Relaxed structures: WSSe

In WSSe, one Se atom in 8 was replaced by P, As or Bi. All runs used one cell of 24 atoms, in which the atoms and the lattice relaxed.

P substituting for Se in WSSe (P-6m2), 1 in 8, relaxed in PBE+D3(BJ):
{"group": "P3m1", "cell": {"a": 6.432, "c": 12.302}, "sites": [["P", "1a", 0, 0, 0.8699], ["S", "1b", "1/3", "2/3", 0.3765], ["S", "1b", "1/3", "2/3", 0.6284], ["S", "3d", 0.3309, 0.1655, 0.6288], ["S", "3d", 0.3341, 0.1671, 0.3761], ["Se", "1a", 0, 0, 0.1375], ["Se", "3d", 0.0012, 0.5006, 0.1348], ["Se", "3d", 0.5005, 0.0011, 0.8584], ["W", "1a", 0, 0, 0.5018], ["W", "1b", "1/3", "2/3", 0.9961], ["W", "3d", 0.3285, 0.1643, 0.9958], ["W", "3d", 0.5002, 0.0004, 0.5029]]}

As substituting for Se in WSSe (P-6m2), 1 in 8, relaxed in PBE+D3(BJ):
{"group": "P3m1", "cell": {"a": 6.423, "c": 12.447}, "sites": [["As", "1a", 0, 0, 0.8547], ["S", "1b", "1/3", "2/3", 0.376], ["S", "1b", "1/3", "2/3", 0.6256], ["S", "3d", 0.333, 0.1665, 0.6258], ["S", "3d", 0.3334, 0.1667, 0.3759], ["Se", "1a", 0, 0, 0.1397], ["Se", "3d", 0.5002, 0.0004, 0.8628], ["Se", "3d", 0.5003, 0.0006, 0.1363], ["W", "1a", 0, 0, 0.5008], ["W", "1b", "1/3", "2/3", 0.9995], ["W", "3d", 0.3256, 0.1628, 0.9996], ["W", "3d", 0.5001, 0.0002, 0.5009]]}

Bi substituting for Se in WSSe (P-6m2), 1 in 8, spin-polarized, relaxed in PBE+D3(BJ):
{"group": "P3m1", "cell": {"a": 6.429, "c": 12.761}, "sites": [["Bi", "1a", 0, 0, 0.8346], ["S", "1b", "1/3", "2/3", 0.3739], ["S", "1b", "1/3", "2/3", 0.6184], ["S", "3d", 0.333, 0.1665, 0.3741], ["S", "3d", 0.3351, 0.1676, 0.6176], ["Se", "1a", 0, 0, 0.1423], ["Se", "3d", 0.0011, 0.5005, 0.8732], ["Se", "3d", 0.5004, 0.0008, 0.1407], ["W", "1a", 0, 0, 0.4963], ["W", "1b", "1/3", "2/3", 0.0065], ["W", "3d", 0.0004, 0.5002, 0.4958], ["W", "3d", 0.3282, 0.1641, 0.008]]}
